Na2MnOF4 (Cmc21)

The starting structure is that of Li2VOF4 (Cmc21), with V replaced by Mn, and Li replaced by Na.

VASP relaxed the atoms and the lattice in PBE+U, with PBE PAW potentials (O, F, Na_pv, Mn_pv), a 520 eV cutoff, Gaussian smearing of 0.05 eV, U = 3.9 eV on Mn d and 7×7×2 k-points along the computed cell's own vectors. r2SCAN was run once at that geometry, with no U, from the same starting spins. The spins are collinear and spin–orbit coupling is left out, so no moment has an orbital part. An atom's moment is the part within a sphere round it, so the atoms' moments needn't add up to the cell's. In a test, such moments on V to Ni lay typically 0.2 to 0.4 μB from measured ordered moments. In a test, a search of spin orders like the one below ended with antiparallel spins for three in four known antiferromagnets, and with parallel ones for seven in eight ferromagnets.

Computing times, on virtual CPUs of a shared server
Method | k-points | Work | Runs | Total CPU time
PBE+U (VASP) | 7×7×2 | 1 cell of 16 atoms, relaxed | 5 | 3.1 h
r2SCAN (VASP) | 7×7×2 | 1 cell of 16 atoms, fixed geometry | 1 | 2.6 h
A total includes any relaxation, mostly from another method's geometry, and further runs for band edges, spin states, other properties or references, whose cells and meshes can differ.

A machine-learned potential finds that the relaxed structure, once disturbed, distorts and gains about 5 meV per atom or more. The PBE+U formation energy is against the pure elements, each relaxed by the same method but with no U on Mn. It includes the fitted corrections of Wang et al. (2021) that the Materials Project uses: −0.687 eV for each O, −0.462 eV for each F and −1.668 eV for each Mn. In a test on known compounds, such values lay typically 0.05 eV per atom from measured enthalpies, and over 0.18 in one case of ten. It doesn't show whether the crystal is stable against other compounds.

Net spin moment of the 16-atom cell: PBE+U gives 6.00 μB, r2SCAN gives 6.00 μB
Formation energy: PBE+U gives −2.587 eV/atom
Volume: PBE+U gives 14.23 Å³ per atom

In PBE+U the state given has parallel spins, and a gap at the computed k-points. Its spins started with sizes of 5 μB on Mn. The crystal was first relaxed from a start with parallel spins, and one other pattern of signs was then tried at that geometry. The first state is the one given. The other had antiparallel spins that cancel, and lay within 1 meV per atom of Mn of it, above or below. So small a difference leaves the true order open. The relaxation kept the symmetry of the atoms and their starting spins. Any distortions of under 0.02 Å were then averaged out.

The crystal is orthorhombic (Cmc21). Its 16-atom cell in JSON:
{"lattice_angstrom": [[1.8563, -5.721, 0.0], [1.8563, 5.721, 0.0], [0.0, 0.0, 10.7233]], "species": ["O", "O", "F", "F", "F", "F", "F", "F", "F", "F", "Na", "Na", "Na", "Na", "Mn", "Mn"], "fractional": [[0.8318, 0.1682, 0.4352], [0.1682, 0.8318, 0.9352], [0.4924, 0.5076, 0.8815], [0.4194, 0.5806, 0.6009], [0.8, 0.2, 0.0095], [0.2942, 0.7058, 0.272], [0.7058, 0.2942, 0.772], [0.2, 0.8, 0.5095], [0.5076, 0.4924, 0.3815], [0.5806, 0.4194, 0.1009], [0.3831, 0.6169, 0.0798], [0.3209, 0.6791, 0.7804], [0.6791, 0.3209, 0.2804], [0.6169, 0.3831, 0.5798], [0.356, 0.644, 0.4408], [0.644, 0.356, 0.9408]]}

Spin moments in μB, in the same order of atoms:
PBE+U: 0.00 0.00 −0.01 −0.02 −0.02 −0.02 −0.02 −0.02 −0.01 −0.02 0.00 0.00 0.00 0.00 3.00 3.00
r2SCAN: 0.13 0.13 0.02 0.00 0.00 0.00 0.00 0.00 0.02 0.00 0.00 0.00 0.00 0.00 2.77 2.77